Relaxed structures from a DFT study of P on Si's site in HfSiO4 (I41/amd)

They can include metastable forms and reference structures, such as a clean host or a free molecule. Learned potentials proposed many of the starting structures, and made any amorphous part.

A periodic cell (Hf16O64PSi15, charge +1), relaxed in r2SCAN:
96
Lattice="6.5812 -6.5812 5.9708 6.5812 6.5812 5.9708 -6.5812 -6.5812 5.9708" pbc="T T T"
O -1.215 -1.648 2.651
O 1.215 -1.647 2.651
Si 0 -1.644 3.737
Hf 3.333 1.646 3.717
O 3.292 -2.864 4.144
O 3.287 -0.424 4.144
O 0.001 -2.858 4.817
O -0.001 -0.409 4.8
Hf 0 -4.938 5.225
Si 3.292 -1.645 5.224
O -2.079 -4.936 5.631
O 2.079 -4.936 5.632
O 2.072 1.644 5.6
O 4.509 1.645 5.632
O -4.528 -4.936 5.652
O 4.529 -4.934 5.652
O 4.512 -1.65 6.305
O 2.072 -1.644 6.304
Si -3.292 -4.937 6.713
Si 3.293 -4.936 6.713
Hf 0.001 -1.65 6.723
Hf 6.581 -1.604 6.735
Si 3.282 1.645 6.703
Hf 6.581 4.896 6.734
O 0.001 -6.156 7.131
O 0.001 -3.718 7.13
O 6.582 0.436 7.129
O 6.582 2.857 7.13
O 6.58 -6.112 7.213
O 6.584 -3.754 7.221
O -3.285 -6.152 7.798
O 3.287 -6.152 7.798
O -3.288 -3.722 7.799
O 3.287 -3.721 7.798
O 3.279 0.429 7.786
O 3.28 2.86 7.787
Hf -3.284 -8.232 8.21
Hf 3.285 -8.233 8.209
Si 0.001 -4.937 8.202
P 6.581 -4.937 8.21
Hf 3.287 -1.64 8.21
Si 6.581 1.646 8.218
O -1.215 -8.239 8.635
O 1.215 -8.239 8.635
O -1.215 -1.636 8.633
O 1.215 -1.635 8.634
O 5.367 -1.64 8.622
O 7.797 -1.639 8.622
O 5.403 -4.939 9.204
O 7.761 -4.943 9.203
O -1.21 -4.936 9.29
O 1.211 -4.936 9.291
O 5.363 1.644 9.289
O 7.801 1.645 9.289
Si 0 -8.237 9.718
Hf 3.25 -4.936 9.685
Si 0 -1.638 9.717
Si 6.582 -1.648 9.707
Hf 3.294 1.645 9.696
Hf 9.869 1.645 9.698
O 3.29 -9.445 10.115
O 3.296 -7.005 10.115
O 3.295 -2.867 10.115
O 9.868 -2.867 10.115
O 3.289 -0.427 10.116
O 9.875 -0.426 10.116
O 0 -9.446 10.822
O 0 -7.009 10.789
O 0 -2.863 10.789
O 6.582 -2.885 10.767
O 0 -0.428 10.819
O 6.581 -0.435 10.789
Hf 0 -11.519 11.156
Si 3.29 -8.226 11.195
Hf -0.001 -4.935 11.195
Hf 6.582 -4.936 11.234
Si 3.291 -1.647 11.196
Si 9.873 -1.646 11.196
O 2.073 -4.936 11.602
O 4.509 -4.937 11.571
O 2.07 -8.231 12.276
O 4.51 -8.225 12.276
O 2.069 -1.641 12.276
O 4.51 -1.648 12.276
O 8.653 -1.647 12.275
O 11.094 -1.641 12.276
Si 3.3 -4.936 12.673
Hf 6.582 -1.643 12.694
O 6.581 -6.148 13.097
O 6.581 -3.726 13.096
O 3.302 -6.151 13.756
O 3.301 -3.722 13.757
Hf 3.296 -8.222 14.183
Si 6.582 -4.937 14.181
O 5.37 -4.937 15.265
O 7.793 -4.937 15.265

A periodic cell (Hf16O64PSi15, charge -1), relaxed in r2SCAN:
96
Lattice="6.5812 -6.5812 5.9708 6.5812 6.5812 5.9708 -6.5812 -6.5812 5.9708" pbc="T T T"
O 1.203 -1.644 2.64
O -1.227 -1.638 2.653
Si -0.005 -1.647 3.728
Hf 3.177 1.644 3.747
O 3.271 -2.852 4.125
O 3.306 -0.437 4.155
O 0.017 -2.872 4.803
O -0.03 -0.453 4.815
Si 3.283 -1.654 5.223
Hf 0.096 -4.935 5.263
O 4.519 -4.936 5.427
O -4.502 -4.936 5.627
O -2.056 -4.936 5.657
O 2.177 -4.936 5.672
O 2.109 1.645 5.742
O 4.542 1.646 5.675
O 4.502 -1.683 6.303
O 2.07 -1.622 6.303
Si -3.293 -4.936 6.726
Hf -0.003 -1.635 6.707
Hf 6.573 -1.644 6.727
Hf 6.574 4.936 6.728
Si 3.498 -4.935 6.766
Si 3.347 1.645 6.761
O 0.019 -6.154 7.138
O 6.475 -6.116 7.132
O 6.475 -3.754 7.132
O 0.019 -3.717 7.138
O 6.584 0.425 7.145
O 6.584 2.867 7.145
P 5.608 -4.935 7.744
O -3.297 -6.164 7.785
O 3.159 -6.184 7.823
O -3.297 -3.709 7.786
O 3.158 -3.688 7.824
O 3.352 0.424 7.831
O 3.352 2.866 7.831
Hf -3.296 -8.211 8.22
Hf 3.269 -8.216 8.222
Si -0.014 -4.936 8.217
Hf 3.268 -1.655 8.221
Si 6.598 1.646 8.222
O -1.22 -8.227 8.625
O 1.21 -8.235 8.631
O 5.354 -1.652 8.624
O -1.22 -1.644 8.625
O 1.21 -1.637 8.631
O 7.784 -1.646 8.611
O -1.222 -4.936 9.29
O 1.184 -4.936 9.324
O 5.36 -4.936 9.286
O 5.395 1.645 9.31
O 7.818 1.645 9.296
O 7.86 -4.936 9.443
Si -0.007 -8.222 9.702
Hf 3.209 -4.936 9.742
Si -0.007 -1.65 9.702
Si 6.576 -1.644 9.698
Hf 3.345 1.646 9.727
Hf 9.888 1.646 9.684
O 3.289 -9.444 10.131
O 3.272 -7.013 10.138
O 3.272 -2.858 10.137
O 9.886 -2.853 10.125
O 3.289 -0.428 10.131
O 9.853 -0.438 10.095
O 0.015 -9.444 10.774
O -0.009 -7.019 10.795
O -0.01 -2.853 10.795
O 6.551 -2.838 10.785
O 0.015 -0.429 10.774
O 6.598 -0.419 10.774
Hf 0.05 -11.517 11.065
Hf 6.699 -4.936 11.061
Si 3.283 -8.232 11.21
Hf -0.026 -4.936 11.187
Si 3.283 -1.639 11.209
Si 9.865 -1.637 11.194
O 2.068 -4.936 11.624
O 4.514 -4.935 11.567
O 2.059 -8.241 12.278
O 4.501 -8.237 12.281
O 8.652 -1.669 12.274
O 2.059 -1.631 12.278
O 4.5 -1.635 12.282
O 11.083 -1.607 12.274
Si 3.325 -4.936 12.671
Hf 6.578 -1.656 12.678
O 6.624 -6.172 13.076
O 6.624 -3.7 13.076
O 3.308 -6.159 13.746
O 3.307 -3.713 13.745
Si 6.629 -4.936 14.11
Hf 3.285 -8.242 14.187
O 5.411 -4.936 15.179
O 7.838 -4.936 15.217

A periodic cell (Hf16O64PSi15, charge -3), relaxed in r2SCAN:
96
Lattice="6.5812 -6.5812 5.9708 6.5812 6.5812 5.9708 -6.5812 -6.5812 5.9708" pbc="T T T"
O 1.205 -1.679 2.602
O -1.23 -1.63 2.642
Si 0.002 -1.61 3.69
Hf 3.359 1.699 3.803
O 3.263 -2.837 4.133
O 3.288 -0.411 4.175
O -0.031 -2.84 4.782
O 0.055 -0.423 4.792
Si 3.301 -1.641 5.228
Hf -0.149 -4.923 5.259
O -4.55 -4.974 5.464
O 4.414 -4.843 5.574
O -2.22 -4.951 5.681
O 2.001 -4.933 5.667
O 2.084 1.629 5.681
O 4.522 1.635 5.672
O 2.085 -1.655 6.291
O 4.519 -1.683 6.304
Hf 6.565 4.966 6.64
O 6.323 -6.259 6.719
Si 3.256 -4.929 6.712
Hf 0.004 -1.636 6.672
Si 3.29 1.632 6.744
Si -3.618 -4.977 6.85
Hf 6.598 -1.799 6.755
O -0.041 -6.166 7.149
O 6.753 -3.837 7.139
O -0.046 -3.735 7.113
O 6.554 2.811 7.123
O 6.572 0.363 7.163
O -3.081 -6.203 7.849
O 3.303 -6.166 7.766
O -3.181 -3.678 7.804
O 3.287 -3.718 7.791
O 3.311 0.399 7.796
O 3.301 2.863 7.803
P 7.44 -5.158 8.052
Hf -3.288 -8.202 8.22
Hf 3.297 -8.222 8.209
Si 0.005 -4.939 8.217
Hf 3.299 -1.674 8.207
Si 6.555 1.608 8.211
O 1.237 -1.77 8.548
O -1.215 -8.267 8.642
O 1.214 -8.247 8.633
O -1.204 -1.704 8.565
O 5.374 -1.699 8.628
O 7.811 -1.647 8.661
O -1.174 -4.916 9.333
O 1.229 -4.946 9.271
O 5.336 1.64 9.302
O 7.758 1.647 9.303
O 5.301 -4.804 9.484
O 7.978 -4.397 9.463
Si 0.024 -1.739 9.618
Si 0 -8.254 9.719
Hf 3.405 -4.935 9.729
Si 6.578 -1.628 9.716
Hf 3.256 1.638 9.733
Hf 9.811 1.662 9.716
O 3.291 -9.432 10.106
O 3.275 -7.019 10.114
O 3.252 -2.863 10.139
O 9.994 -2.811 10.136
O 3.311 -0.458 10.085
O 9.873 -0.399 10.148
O 0.07 -0.465 10.556
O -0.025 -9.467 10.794
O 0.008 -7.036 10.786
O 0.01 -2.895 10.761
O 6.54 -0.388 10.769
O 6.546 -2.771 10.857
Hf -0.071 -11.605 11.139
Hf 6.533 -4.88 11.058
Si 3.288 -8.23 11.193
Hf 0.025 -4.977 11.206
Si 3.292 -1.64 11.195
Si 9.875 -1.619 11.21
O 2.051 -4.959 11.641
O 4.491 -4.965 11.723
O 4.511 -8.187 12.249
O 2.081 -8.261 12.282
O 4.498 -1.669 12.282
O 11.071 -1.683 12.287
O 2.077 -1.579 12.265
O 8.642 -1.636 12.267
Si 3.248 -4.952 12.731
Hf 6.565 -1.656 12.703
O 6.567 -6.199 13.1
O 6.544 -3.717 13.081
O 3.224 -6.169 13.803
O 3.226 -3.717 13.785
Si 6.548 -4.954 14.13
Hf 3.311 -8.257 14.193
O 5.316 -4.947 15.204
O 7.784 -4.92 15.167

A periodic cell (Hf16O64PSi15, charge -2, atomic moments summing to 0.7 μB), relaxed in r2SCAN:
96
Lattice="6.5812 -6.5812 5.9708 6.5812 6.5812 5.9708 -6.5812 -6.5812 5.9708" pbc="T T T"
O -1.223 -1.64 2.64
O 1.207 -1.627 2.613
Si 0 -1.623 3.704
Hf 3.345 1.673 3.785
O 3.264 -2.848 4.141
O 3.289 -0.422 4.177
O -0.022 -2.853 4.786
O 0.061 -0.43 4.796
Si 3.294 -1.649 5.234
Hf -0.121 -4.93 5.258
O -4.542 -4.966 5.465
O 4.443 -4.885 5.583
O -2.206 -4.954 5.685
O 2.02 -4.936 5.662
O 2.08 1.628 5.663
O 4.52 1.639 5.664
O 2.082 -1.663 6.308
O 4.518 -1.677 6.304
Si 3.27 -4.936 6.713
Hf 6.595 -1.735 6.749
Hf 0.001 -1.637 6.683
Si 3.285 1.633 6.733
Hf 6.568 4.956 6.669
Si -3.552 -4.981 6.806
O 6.454 -6.177 6.856
O -0.033 -6.162 7.144
O 6.718 -3.813 7.143
O -0.03 -3.728 7.121
O 6.565 2.838 7.134
O 6.571 0.387 7.157
O 3.3 -6.17 7.768
O -3.215 -3.694 7.801
O 3.3 -3.723 7.791
O 3.303 0.405 7.795
O 3.292 2.861 7.797
O -3.107 -6.197 7.85
P 7.428 -5.1 7.923
Hf -3.286 -8.209 8.22
Hf 3.293 -8.222 8.216
Si 0.009 -4.938 8.218
Hf 3.296 -1.672 8.215
Si 6.556 1.624 8.215
O -1.218 -8.259 8.643
O 1.212 -8.242 8.63
O -1.214 -1.689 8.584
O 1.224 -1.715 8.586
O 5.372 -1.675 8.618
O 7.805 -1.651 8.652
O -1.179 -4.916 9.329
O 1.232 -4.948 9.275
O 5.336 1.641 9.301
O 7.759 1.645 9.307
O 5.336 -4.936 9.443
O 7.901 -4.539 9.427
Si 0 -8.247 9.714
Hf 3.429 -4.945 9.714
Si 0.004 -1.707 9.65
Si 6.573 -1.637 9.713
Hf 3.26 1.636 9.722
Hf 9.814 1.654 9.709
O 3.289 -9.44 10.106
O 3.273 -7.022 10.114
O 3.28 -2.869 10.129
O 9.948 -2.833 10.134
O 3.306 -0.456 10.091
O 9.865 -0.414 10.133
O -0.008 -0.46 10.654
O -0.02 -9.463 10.792
O 0.004 -7.037 10.795
O 0.006 -2.882 10.775
O 6.539 -2.793 10.839
O 6.549 -0.399 10.772
Hf -0.061 -11.57 11.117
Hf 6.52 -4.899 11.071
Si 3.288 -8.234 11.192
Hf 0.032 -4.963 11.195
Si 3.293 -1.648 11.193
Si 9.87 -1.628 11.206
O 2.051 -4.954 11.636
O 4.489 -4.938 11.705
O 2.077 -8.255 12.278
O 4.512 -8.199 12.252
O 4.494 -1.666 12.286
O 11.08 -1.655 12.279
O 2.07 -1.6 12.259
O 8.645 -1.641 12.272
Si 3.246 -4.944 12.723
Hf 6.564 -1.656 12.694
O 6.555 -6.185 13.088
O 6.55 -3.712 13.086
O 3.235 -6.166 13.794
O 3.226 -3.716 13.786
Si 6.543 -4.949 14.128
Hf 3.299 -8.254 14.183
O 5.318 -4.942 15.209
O 7.77 -4.941 15.182

A periodic cell (Hf16O64PSi15, atomic moments summing to 0.6 μB), relaxed in r2SCAN:
96
Lattice="6.5812 -6.5812 5.9708 6.5812 6.5812 5.9708 -6.5812 -6.5812 5.9708" pbc="T T T"
O -1.215 -1.644 2.628
O 1.219 -1.645 2.634
Si 0 -1.601 3.712
Hf 3.294 1.654 3.721
O 3.287 -2.86 4.143
O 3.291 -0.426 4.143
O 0 -2.833 4.793
O -0.003 -0.4 4.811
Hf 0.001 -4.923 5.213
Si 3.297 -1.644 5.223
O -4.495 -4.917 5.62
O -2.067 -4.941 5.636
O 2.073 -4.943 5.636
O 4.503 -4.927 5.625
O 2.074 1.649 5.632
O 4.508 1.637 5.633
O 4.513 -1.664 6.309
O 2.078 -1.634 6.296
Si -3.29 -4.931 6.71
Si 3.294 -4.93 6.711
Hf 0 -1.644 6.697
Si 3.291 1.644 6.712
Hf 6.586 4.897 6.689
Hf 6.582 -1.698 6.762
O 6.623 -6.161 6.974
O 0.002 -6.155 7.131
O 0.001 -3.722 7.116
O 6.581 0.387 7.14
O 6.583 2.828 7.117
O 6.57 -3.894 7.25
O -3.315 -6.146 7.794
O 3.324 -6.143 7.799
O -3.267 -3.715 7.788
O 3.264 -3.713 7.787
O 3.292 0.427 7.79
O 3.293 2.862 7.79
Hf -3.292 -8.227 8.208
Hf 3.295 -8.225 8.211
Si 0 -4.935 8.202
Hf 3.286 -1.649 8.209
Si 6.583 1.618 8.206
P 6.567 -5.14 8.284
O -1.214 -8.249 8.644
O 1.216 -8.248 8.644
O -1.218 -1.671 8.604
O 1.217 -1.669 8.603
O 5.367 -1.665 8.632
O 7.795 -1.669 8.63
O -1.216 -4.942 9.283
O 1.214 -4.942 9.283
O 5.354 -4.751 9.299
O 7.798 -4.798 9.28
O 5.366 1.643 9.282
O 7.798 1.642 9.284
Si 0.001 -8.253 9.729
Hf 3.285 -4.921 9.701
Si 0 -1.678 9.678
Si 6.582 -1.65 9.716
Hf 3.294 1.649 9.701
Hf 9.871 1.647 9.699
O 3.299 -9.439 10.11
O 3.295 -7.005 10.115
O 3.276 -2.852 10.116
O 9.882 -2.856 10.117
O 3.294 -0.424 10.112
O 9.871 -0.428 10.111
O -0.002 -0.456 10.734
O 0 -9.46 10.837
O -0.001 -7.032 10.797
O -0.001 -2.887 10.769
O 6.588 -2.837 10.825
O 6.583 -0.417 10.775
Hf 0.007 -11.553 11.181
Si 3.286 -8.225 11.193
Hf 0.001 -4.968 11.19
Hf 6.577 -4.905 11.221
Si 3.293 -1.638 11.194
Si 9.872 -1.64 11.194
O 2.072 -4.944 11.607
O 4.506 -4.932 11.612
O 2.068 -8.247 12.277
O 4.504 -8.217 12.267
O 2.074 -1.652 12.266
O 4.507 -1.634 12.28
O 8.661 -1.631 12.283
O 11.093 -1.648 12.265
Si 3.287 -4.938 12.688
Hf 6.582 -1.637 12.7
O 6.582 -6.153 13.103
O 6.583 -3.721 13.108
O 3.286 -6.157 13.764
O 3.288 -3.72 13.764
Hf 3.294 -8.231 14.176
Si 6.581 -4.942 14.182
O 5.364 -4.939 15.255
O 7.8 -4.938 15.254

A periodic cell (Hf42O168PSi41, charge +1), relaxed in r2SCAN:
252
Lattice="-13.1625 0 5.9708 -6.5812 -13.1625 0 3.2906 3.2906 14.927" pbc="T T T"
O -4.513 -8.233 0.339
Si -3.291 -4.936 0.746
O -6.583 -12.692 1.247
O -6.582 -10.341 1.249
O -9.874 -12.729 1.828
O -3.292 -6.152 1.826
O -3.288 -3.72 1.826
P -6.582 -11.517 2.239
Si -6.581 -4.923 2.244
Hf -3.297 -1.651 2.24
O -7.796 -8.224 2.651
O -5.368 -8.224 2.651
O -5.366 -1.641 2.654
O -1.213 -1.646 2.651
O -7.757 -11.517 3.231
O -5.406 -11.519 3.231
O -11.955 -11.516 3.317
O -7.798 -4.934 3.32
O -5.365 -4.935 3.321
Hf -9.92 -11.516 3.713
Si -6.582 -8.231 3.736
Hf -9.873 -4.935 3.733
Hf -3.29 -4.935 3.735
Si -6.584 -1.644 3.733
O -9.865 -9.449 4.139
O -9.873 -7.014 4.141
O -3.291 -7.014 4.141
O -9.875 -2.86 4.148
O -3.289 -2.857 4.142
O -3.283 -0.423 4.14
O -6.581 -9.466 4.796
O -13.167 -9.448 4.81
O -13.166 -7.016 4.811
O -6.582 -7.019 4.818
O -6.583 -2.861 4.813
O -6.584 -0.427 4.811
O 0 -0.407 4.798
Hf -13.173 -11.519 5.23
Si -9.871 -8.23 5.222
Hf -13.163 -4.948 5.217
Hf -6.581 -4.934 5.227
Si -9.875 -1.644 5.228
Si -3.288 -1.641 5.223
Hf -6.58 -11.518 5.272
O -15.25 -11.518 5.633
O -11.087 -11.517 5.626
O -8.654 -11.517 5.6
O -11.09 -4.938 5.637
O -8.656 -4.939 5.637
O -4.507 -4.935 5.636
O -2.075 -4.935 5.636
O -17.695 -11.517 5.652
O -15.242 -8.23 6.307
O -11.088 -8.232 6.3
O -8.652 -8.231 6.299
O -4.512 -8.232 6.298
O -11.093 -1.64 6.31
O -8.659 -1.644 6.308
O -4.505 -1.641 6.301
O -2.069 -1.64 6.3
Si -16.462 -11.518 6.714
Si -9.864 -11.517 6.702
Hf -13.162 -8.229 6.715
Hf -6.582 -8.217 6.722
Si -9.873 -4.939 6.716
Si -3.29 -4.935 6.717
Hf -13.162 -1.695 6.736
Hf -6.579 -1.648 6.716
O -13.163 -10.303 7.127
O -6.578 -10.308 7.13
O -13.164 -6.157 7.129
O -6.579 -6.151 7.133
O -13.163 -3.728 7.133
O -6.579 -3.72 7.131
O -6.581 0.429 7.127
O 0.005 0.436 7.13
O -16.455 -10.304 7.799
O -9.858 -10.302 7.783
O -9.871 -6.155 7.796
O -3.292 -6.152 7.796
O -9.874 -3.722 7.796
O -3.289 -3.718 7.797
O -9.872 0.431 7.799
O -3.277 0.43 7.782
Si -13.151 -11.519 8.206
Hf -16.447 -8.22 8.21
Hf -9.873 -8.227 8.207
Hf -3.291 -8.226 8.201
Si -13.162 -4.948 8.215
Si -6.579 -4.934 8.213
Hf -9.864 -1.653 8.211
Hf -3.289 -1.646 8.207
Si 0.005 1.645 8.223
O -14.378 -8.231 8.623
O -11.946 -8.23 8.62
O -7.796 -8.228 8.62
O -5.366 -8.228 8.62
O -11.949 -1.647 8.622
O -7.795 -1.644 8.624
O -5.363 -1.644 8.62
O -1.213 -1.643 8.621
O -14.37 -11.518 9.287
O -11.939 -11.517 9.287
O -14.379 -4.938 9.291
O -11.946 -4.938 9.291
O -7.797 -4.935 9.291
O -5.364 -4.935 9.295
O -1.214 1.645 9.293
O 1.221 1.646 9.297
Hf -16.404 -11.518 9.685
Si -13.16 -8.229 9.702
Si -6.581 -8.226 9.702
Hf -9.87 -4.938 9.704
Hf -3.291 -4.934 9.707
Si -13.162 -1.642 9.708
Si -6.577 -1.645 9.703
Si 0.001 -1.645 9.705
Hf -3.286 1.645 9.697
O -16.46 -9.449 10.11
O -9.872 -9.444 10.11
O -9.872 -7.011 10.114
O -3.292 -7.01 10.111
O -9.872 -2.858 10.112
O -3.289 -2.862 10.118
O -9.877 -0.424 10.111
O -3.289 -0.428 10.11
O -13.161 -9.446 10.781
O -6.58 -9.442 10.784
O -13.162 -7.012 10.782
O -6.58 -7.011 10.784
O -13.162 -2.853 10.789
O -6.577 -2.86 10.784
O -6.578 -0.426 10.781
O 0.003 -0.428 10.785
Si -16.455 -8.23 11.192
Si -9.875 -8.228 11.192
Si -3.293 -8.228 11.181
Hf -13.162 -4.938 11.197
Hf -6.581 -4.934 11.199
Si -9.873 -1.643 11.193
Si -3.29 -1.643 11.194
Hf -6.568 1.645 11.203
Hf 0.003 1.645 11.204
O -17.668 -11.518 11.571
O -15.237 -11.517 11.596
O -11.088 -4.934 11.607
O -8.654 -4.936 11.609
O -4.506 -4.947 11.622
O -2.076 -4.947 11.622
O -4.501 1.647 11.607
O -2.07 1.649 11.608
O 2.078 1.657 11.622
O -15.24 -8.231 12.271
O -11.089 -8.228 12.275
O -8.657 -8.228 12.272
O -4.502 -8.228 12.275
O -11.092 -1.641 12.271
O -8.656 -1.642 12.272
O -4.505 -1.641 12.275
O -2.075 -1.641 12.276
Si -16.458 -11.518 12.674
Hf -13.163 -8.227 12.686
Hf -6.592 -8.225 12.682
Si -9.871 -4.934 12.687
Si -3.291 -4.942 12.703
Hf -13.161 -1.655 12.694
Hf -6.581 -1.645 12.688
Hf 0 -1.646 12.689
Si -3.285 1.65 12.687
O -13.163 -10.302 13.1
O -6.575 -10.296 13.107
O -13.166 -6.153 13.101
O -6.577 -6.156 13.106
O -13.164 -3.721 13.103
O -6.577 -3.72 13.104
O -6.581 0.43 13.1
O 0.005 0.431 13.105
O -16.465 -10.302 13.754
O -9.868 -10.297 13.768
O -9.871 -6.15 13.768
O -3.291 -6.152 13.805
O -9.873 -3.717 13.767
O -3.29 -3.72 13.78
O -9.882 0.43 13.756
O -3.287 0.434 13.768
Hf -3.294 -8.226 14.133
Hf -9.874 -8.223 14.178
Si -13.165 -4.938 14.184
Si -6.578 -4.937 14.183
Hf -9.87 -1.645 14.178
Hf -3.291 -1.633 14.174
Si -6.582 1.645 14.182
Si 0.004 1.648 14.185
O -14.381 -8.229 14.591
O -11.947 -8.226 14.594
O -7.789 -8.226 14.587
O -5.343 -8.226 14.608
O -11.946 -1.644 14.593
O -7.797 -1.642 14.592
O -5.362 -1.642 14.595
O -1.217 -1.645 14.594
O -14.381 -4.937 15.266
O -11.948 -4.937 15.262
O -7.794 -4.935 15.263
O -5.36 -4.941 15.265
O -7.8 1.645 15.261
O -5.366 1.647 15.262
O -1.212 1.648 15.265
O 1.223 1.652 15.267
Si -13.165 -8.227 15.671
Si -6.578 -8.226 15.669
Hf -9.874 -4.932 15.671
Hf -3.291 -4.886 15.692
Si -6.581 -1.642 15.673
Hf -9.869 1.644 15.673
Hf -3.292 1.649 15.672
O -16.453 -9.446 16.079
O -9.872 -9.441 16.084
O -9.872 -7.008 16.084
O -9.872 -2.859 16.085
O -3.291 -2.853 16.09
O -9.871 -0.425 16.086
O -3.289 -0.424 16.086
O -13.167 -9.442 16.755
O -13.168 -7.013 16.755
O -6.584 -7.012 16.754
O -13.164 -2.861 16.756
O -6.58 -2.86 16.752
O -6.584 -0.427 16.756
Si -9.882 -8.224 17.16
Hf -13.165 -4.936 17.169
Hf -6.589 -4.928 17.166
Si -9.872 -1.643 17.165
Hf -6.582 1.645 17.169
O -11.092 -4.938 17.578
O -8.658 -4.939 17.579
O -4.509 1.648 17.58
O -8.656 1.657 17.592
O -15.247 -8.229 18.246
O -11.092 -8.226 18.246
O -11.087 -1.644 18.247
O -8.657 -1.645 18.246
Hf -13.16 -8.227 18.652
Si -9.876 -4.941 18.657
Si -9.87 1.651 18.674
O -13.17 -6.158 19.077
O -13.166 -3.721 19.075
O -6.587 2.866 19.078
O -9.871 0.43 19.751
O -9.871 2.862 19.776
Si -13.167 -4.938 20.154
O -11.945 -1.645 20.565
